Crystal record: LiMoPO (Pmma)

LiMoPO was built from LiMnAsO (Pmma) by replacing As by P, then replacing Mn by Mo.

The geometry is from r2SCAN (VASP, 520 eV cutoff) under symmetry constraints. Values from the machine-learned potential PET-OMat-S follow a separate relaxation.

Computing times, on virtual CPUs of a shared Intel Xeon server
Method | k-points | One run
r2SCAN (VASP) | 6×5×6 | not given
r2SCAN-L (VASP) | 6×5×6 | not given
PET-OMat-S | n/a | under 1 s on 1 CPU
PBEsol+DMFT (w2dynamics) | 12×6×6 | 9.6 min on 8 CPUs
One run is the wall time to compute the 16-atom cell from scratch, at fixed geometry with those k-points, plus any analysis of its bands, orbitals and charges, which differs between methods. DMFT's k-points and times are for primitive cells, which can have fewer atoms, and one run covers its bands and all the iterations of its loop.

The formation energy's elemental references include orthorhombic P. The density of states is a broadened average over interpolated bands, and can be 20% or more from the value at the Fermi level itself.

Formation energy (eV/atom): r2SCAN gives −1.198
Volume per atom (Å³): r2SCAN gives 14.29, PET-OMat-S gives 15.02
Density of states within 0.4 eV of E_F (states/eV per atom): r2SCAN gives 0.56

It has no band gap in r2SCAN, and the states at the Fermi level are mainly Mo d. Dynamical mean-field theory (PBEsol+DMFT in w2dynamics; U = 3.7 eV and J = 0.53 eV on Mo d; a static U of 8 eV on O p and 2 eV on P p) describes the paramagnet at 600 K. Such results depend on U and J, and some true Mott insulators stay metals. The paramagnet is a metal whose quasiparticles are damped, so its mass enhancement is rough. It has a mass enhancement of 1.6 and no large unscreened d moment.

At 0 K, PET-OMat-S finds it unstable, with imaginary vibration at the zone centre (down to 239i cm⁻¹).

The crystal is orthorhombic (Pmma). Its 16-atom cell in POSCAR format:
LiMoPO
1.0
-5.8503 0 0
0 0 -6.2844
0 -6.2177 0
Li O Mo P
4 4 4 4
Direct
0.25 0.6189 0
0.75 0.3811 0
0.25 0.6189 0.5
0.75 0.3811 0.5
0.25 0.7804 0.75
0.75 0.2196 0.75
0.25 0.7804 0.25
0.75 0.2196 0.25
0.5 0 0.75
0 0 0.75
0.5 0 0.25
0 0 0.25
0.25 0.2102 0
0.75 0.7898 0
0.25 0.2102 0.5
0.75 0.7898 0.5